Ag2NaLiS2 (P4/mmm)

This crystal was modelled from InCuO (Cmme; itself made from Cu2O by substitution) by replacing Cu by Li, then making a 1 + 1 superlattice of Li and Na (001) planes (on the ordered crystal's own axes), then replacing O by S, then replacing In by Ag.

Method
PBE: plane-wave DFT (VASP), gave the structure
MACE-MPA-0: machine-learned potential, relaxed for itself

Computing times, on virtual CPUs of a shared server
Method | k-points | One run
PBE (VASP) | 11×11×4 | 2.7 min on 1 CPU
MACE-MPA-0 | n/a | under 1 s on 1 CPU
One run is the wall time to compute the 6-atom cell from scratch, at fixed geometry with those k-points, plus any analysis of its bands, orbitals and charges, which differs between methods.

A machine-learned potential finds that this structure, once disturbed, distorts and gains at least 86 meV per atom. The density of states is a broadened average over interpolated bands, and can be 20% or more from the value at the Fermi level itself. The orbitals' densities at the program's own Fermi level add up to more than the PBE density of states. Two such values in three are over 10% too low, and some by half. The formation energy's elemental references include the S8 molecule.

Structure
The crystal is tetragonal (P4/mmm). Its primitive cell in extended XYZ format, in Å:
6
Lattice="3.8927 0 0 0 3.8927 0 0 0 9.4026" pbc="T T T"
S 0 1.946 2.351
S 0 1.946 7.052
Na 1.946 0 2.351
Li 1.946 0 7.052
Ag 0 1.946 9.401
Ag 0 1.946 4.703

Properties
Method | Formation energy (eV/atom) | Volume per atom (Å³) | Bulk modulus (GPa) | Density of states at E_F (states/eV per atom)
PBE | −0.493 | 23.75 | n/a | 0.06
MACE-MPA-0 | −0.517 | 23.96 | 32 | n/a

It has no band gap in PBE, and the states at the Fermi level are mainly S p and Ag d.

Stability
At 0 K, MACE-MPA-0 finds it unstable, with imaginary vibration at the zone centre (down to 65i cm⁻¹).